Relaxed structures: Al2PBi

In Al2PBi, one P atom in 8 was replaced by C or Si. All runs used one cell of 32 atoms, in which the atoms and the lattice relaxed.

Al2PBi (I-42d), relaxed in r2SCAN:
{"group": "I-42d", "cell": {"a": 5.923, "c": 11.668}, "sites": [["Al", "8d", 0.2031, 0.75, 0.625], ["Bi", "4a", 0, 0, 0], ["P", "4b", 0, 0, 0.5]]}

Al2PBi (I-42d), relaxed in r2SCAN+SOC:
{"group": "I-42d", "cell": {"a": 5.92, "c": 11.665}, "sites": [["Al", "8d", 0.2034, 0.75, 0.625], ["Bi", "4a", 0, 0, 0], ["P", "4b", 0, 0, 0.5]]}

C substituting for P in Al2PBi (I-42d), 1 in 8, relaxed in r2SCAN:
{"group": "I-4", "cell": {"a": 8.319, "c": 22.876}, "sites": [["Al", "8g", 0.0197, 0.6917, 0.698], ["Al", "8g", 0.0231, 0.229, 0.9375], ["Al", "8g", 0.0245, 0.7292, 0.1876], ["Al", "8g", 0.0284, 0.2208, 0.4337], ["Bi", "4e", 0, 0, 0.2532], ["Bi", "4f", 0, 0.5, 0.0043], ["Bi", "8g", 0.2429, 0.2514, 0.6277], ["C", "2d", 0, 0.5, 0.75], ["P", "2a", 0, 0, 0], ["P", "2b", 0, 0, 0.5], ["P", "2c", 0, 0.5, 0.25], ["P", "8g", 0.2398, 0.7423, 0.6292]]}

C substituting for P in Al2PBi (I-42d), 1 in 8, relaxed in PBEsol:
{"group": "I-4", "cell": {"a": 8.297, "c": 22.807}, "sites": [["Al", "8g", 0.0205, 0.6912, 0.698], ["Al", "8g", 0.0232, 0.229, 0.9377], ["Al", "8g", 0.025, 0.7296, 0.1877], ["Al", "8g", 0.0293, 0.2197, 0.4334], ["Bi", "4e", 0, 0, 0.2542], ["Bi", "4f", 0, 0.5, 0.0048], ["Bi", "8g", 0.2424, 0.2512, 0.6279], ["C", "2d", 0, 0.5, 0.75], ["P", "2a", 0, 0, 0], ["P", "2b", 0, 0, 0.5], ["P", "2c", 0, 0.5, 0.25], ["P", "8g", 0.2391, 0.7416, 0.6293]]}

C substituting for P in Al2PBi (I-42d), 1 in 8, relaxed in r2SCAN+SOC:
{"group": "I-4", "cell": {"a": 8.293, "c": 22.982}, "sites": [["Al", "8g", 0.0197, 0.6922, 0.6979], ["Al", "8g", 0.0228, 0.229, 0.9376], ["Al", "8g", 0.0245, 0.7299, 0.1875], ["Al", "8g", 0.028, 0.2208, 0.4338], ["Bi", "4e", 0, 0, 0.2533], ["Bi", "4f", 0, 0.5, 0.0041], ["Bi", "8g", 0.2432, 0.2515, 0.6276], ["C", "2d", 0, 0.5, 0.75], ["P", "2a", 0, 0, 0], ["P", "2b", 0, 0, 0.5], ["P", "2c", 0, 0.5, 0.25], ["P", "8g", 0.2397, 0.7424, 0.6288]]}

Si substituting for P in Al2PBi (I-42d), 1 in 8, relaxed in r2SCAN:
{"group": "I-4", "cell": {"a": 8.349, "c": 23.682}, "sites": [["Al", "8g", 0.0222, 0.23, 0.4393], ["Al", "8g", 0.0232, 0.2242, 0.9369], ["Al", "8g", 0.0234, 0.7264, 0.1879], ["Al", "8g", 0.0267, 0.7261, 0.6843], ["Bi", "4e", 0, 0, 0.2507], ["Bi", "4f", 0, 0.5, 0.5028], ["Bi", "8g", 0.2478, 0.7487, 0.3754], ["P", "2a", 0, 0, 0], ["P", "2b", 0, 0, 0.5], ["P", "2c", 0, 0.5, 0.25], ["P", "8g", 0.2459, 0.7466, 0.1235], ["Si", "2d", 0, 0.5, 0.75]]}

Si substituting for P in Al2PBi (I-42d), 1 in 8, relaxed in PBEsol:
{"group": "I-4", "cell": {"a": 8.331, "c": 23.598}, "sites": [["Al", "8g", 0.0222, 0.23, 0.4395], ["Al", "8g", 0.0234, 0.2232, 0.9367], ["Al", "8g", 0.0243, 0.7262, 0.1881], ["Al", "8g", 0.0277, 0.7255, 0.6843], ["Bi", "4e", 0, 0, 0.251], ["Bi", "4f", 0, 0.5, 0.5033], ["Bi", "8g", 0.2476, 0.7486, 0.3751], ["P", "2a", 0, 0, 0], ["P", "2b", 0, 0, 0.5], ["P", "2c", 0, 0.5, 0.25], ["P", "8g", 0.2456, 0.7461, 0.1234], ["Si", "2d", 0, 0.5, 0.75]]}

Si substituting for P in Al2PBi (I-42d), 1 in 8, relaxed in r2SCAN+SOC:
{"group": "I-4", "cell": {"a": 8.367, "c": 23.55}, "sites": [["Al", "8g", 0.0221, 0.2299, 0.4391], ["Al", "8g", 0.0232, 0.2246, 0.9368], ["Al", "8g", 0.0233, 0.7268, 0.1878], ["Al", "8g", 0.0267, 0.726, 0.6853], ["Bi", "4e", 0, 0, 0.2509], ["Bi", "4f", 0, 0.5, 0.5025], ["Bi", "8g", 0.2479, 0.7492, 0.3752], ["P", "2a", 0, 0, 0], ["P", "2b", 0, 0, 0.5], ["P", "2c", 0, 0.5, 0.25], ["P", "8g", 0.2465, 0.7466, 0.1237], ["Si", "2d", 0, 0.5, 0.75]]}
